Relaxed structures: Al2S3

One point defect at a time was put into Al2S3: Al vacancy (5-fold site); S vacancy (site 2 of 3); O interstitial. The perfect cell has 30 atoms. Its lattice was held, and the atoms relaxed.

A neutral Al vacancy (5-fold site) in Al2S3 (P61), 30-atom cell, spin-polarized, relaxed in PBE:
29
Lattice="-3.3126 -5.7377 0 6.6253 0 0 0 0 17.3245" pbc="T T T"
S 4.468 -0.605 0.105
Al 2.183 -0.535 0.142
Al -0.957 -2.329 1.111
S -2.106 -4.508 1.25
S -0.947 -5.716 2.61
S 5.619 -1.708 3.191
S 2.231 -3.621 3.748
Al 1.12 -1.66 3.754
S 4.461 -3.531 5.935
S 1.048 -1.534 6.042
Al 2.196 -3.594 6.154
S 1.088 -5.605 6.455
Al -1.158 -5.402 6.655
S 2.252 -3.534 8.71
S -1.171 -5.585 8.932
Al 1.177 -5.559 8.917
S -0.961 -1.807 9.27
Al 4.369 -3.65 9.43
S 1.089 -5.538 11.468
S 4.402 -3.797 11.717
Al 5.567 -1.764 11.741
S 1.232 -1.782 12.2
Al 2.207 -3.813 12.32
S 5.339 -1.952 14.23
S 2.155 -4 14.62
Al 0.966 -1.99 14.628
S 2.087 -0.016 15.141
Al 4.364 -0.205 15.191
S 0.944 -2.426 17.225

A neutral S vacancy (site 2 of 3) in Al2S3 (P61), 30-atom cell, relaxed in PBE:
29
Lattice="-3.3126 -5.7377 0 6.6253 0 0 0 0 17.3245" pbc="T T T"
Al -1.244 -5.399 0.099
S 4.334 -0.414 0.211
Al -1.15 -2.56 0.544
S 2.031 -0.113 2.776
S -1.079 -2.17 2.907
S 2.164 -3.971 3.59
Al -2.184 -4.004 3.666
Al 1.1 -1.961 3.657
S -2.034 -3.877 5.948
S 1.094 -1.867 5.977
Al 2.255 -3.896 6.138
S 4.499 -0.165 6.472
Al 2.27 -0.037 6.703
S 2.388 -3.712 8.607
S -1.093 -5.702 8.97
Al 1.26 -5.679 9.041
S -0.89 -1.906 9.343
Al 4.447 -3.742 9.542
S 1.184 -5.503 11.488
S 4.408 -3.774 11.81
Al 5.608 -1.753 11.883
S 1.259 -1.73 12.227
Al 2.205 -3.746 12.466
S 5.392 -1.758 14.318
S 2.178 -3.82 14.747
Al 1.033 -1.744 14.792
S -1.158 -5.456 14.942
Al 4.361 -0.024 15.313
S 0.903 -1.736 17.187

A neutral O interstitial in Al2S3 (P61), 30-atom cell, relaxed in PBE:
31
Lattice="-3.3126 -5.7377 0 6.6253 0 0 0 0 17.3245" pbc="T T T"
Al 1.981 -0.071 0.217
S 4.333 -0.06 0.157
S 4.119 -3.841 0.578
Al 5.399 -1.992 0.75
S 2.087 -0.237 2.681
Al 4.273 -3.988 3.048
S 5.457 -1.942 3.018
S 1.986 -4.002 3.489
Al 1.037 -1.969 3.646
S -2.074 -3.93 5.449
S 1.119 -1.848 5.936
Al 2.316 -3.862 5.972
S 4.442 -0.151 6.34
Al -1.145 -5.631 6.581
O -1.456 -5.176 8.212
S 2.515 -3.65 8.443
Al 4.945 -0.018 8.58
Al -1.972 -3.847 9.214
S -0.661 -1.93 9.353
S -0.077 -5.578 10.05
S 4.325 -3.855 11.574
Al -1.046 -1.923 11.773
S 1.038 -5.683 11.86
S 1.191 -1.793 12.244
Al 2.216 -3.771 12.395
S 5.302 -1.882 14.321
S 2.174 -3.891 14.669
Al 0.945 -1.874 14.729
S -1.262 -5.606 15.058
Al 4.297 -0.061 15.2
S 0.834 -2.045 17.178
